Tetragonal ScNbMn2 from first principles

ScNbMn2 was derived from HfNbMn2 (P4/mmm) by replacing Hf by Sc.

PBEsol: plane-wave DFT (VASP), gave the structure
SevenNet-0: machine-learned potential, relaxed for itself
r2SCAN: meta-GGA DFT (Quantum ESPRESSO), at the PBEsol geometry
MGGAC: meta-GGA DFT (VASP), at the PBEsol geometry

Computing times, on virtual CPUs of a shared AMD EPYC server
Method | k-points | One run
PBEsol (VASP) | 11×11×6 | not given
r2SCAN (Quantum ESPRESSO) | 11×11×6 | 2.8 min on 12 CPUs
MGGAC (VASP) | 11×11×6 | not given
SevenNet-0 | n/a | under 1 s on 1 CPU
One run is the wall time to compute the 4-atom cell from scratch, at fixed geometry with those k-points, plus any analysis of its bands, orbitals and charges, which differs between methods.

In a related crystal, the mean Fermi velocity still moved on a denser k-mesh. The formation energy's elemental references include antiferromagnetic fcc Mn. The Fermi velocity is from interpolated bands, which at times puts it 10 to 20% too low. MGGAC is a meta-GGA whose exchange comes from a model hole and depends on the kinetic energy density alone. The density of states is a broadened average over interpolated bands, and can be 20% or more from the value at the Fermi level itself. Bulk ScNbMn2 was computed with parallel spins. At its relaxed geometry under PBEsol, the lower of two antiparallel starts ends within 15 meV per magnetic atom, so the true order is left open.

Property | Method and value
Formation energy (eV/atom) | PBEsol gives −0.034, SevenNet-0 gives −0.081
Spin moment per atom (μB) | PBEsol gives 0.34, r2SCAN gives 0.96, MGGAC gives 0.42
Volume per atom (Å³) | PBEsol gives 14.61, SevenNet-0 gives 14.85
Density of states at E_F (states/eV per atom) | PBEsol gives 1.07, r2SCAN gives 1.12, MGGAC gives 0.87
Mean Fermi velocity (10⁵ m/s) | PBEsol gives 3.0, r2SCAN gives 3.1, MGGAC gives 3.2

It has no band gap in PBEsol, and the states at the Fermi level are mainly Mn d.

At 0 K, SevenNet-0 finds almost no stiffness against one strain.

data_ScNbMn2
_symmetry_space_group_name_H-M 'P4/mmm'
_symmetry_Int_Tables_number 123
_cell_length_a 3.057
_cell_length_b 3.057
_cell_length_c 6.251
_cell_angle_alpha 90
_cell_angle_beta 90
_cell_angle_gamma 90
loop_
_atom_site_label
_atom_site_fract_x
_atom_site_fract_y
_atom_site_fract_z
Mn1 0.5 0.5 0.2738
Nb1 0 0 0.5
Sc1 0 0 0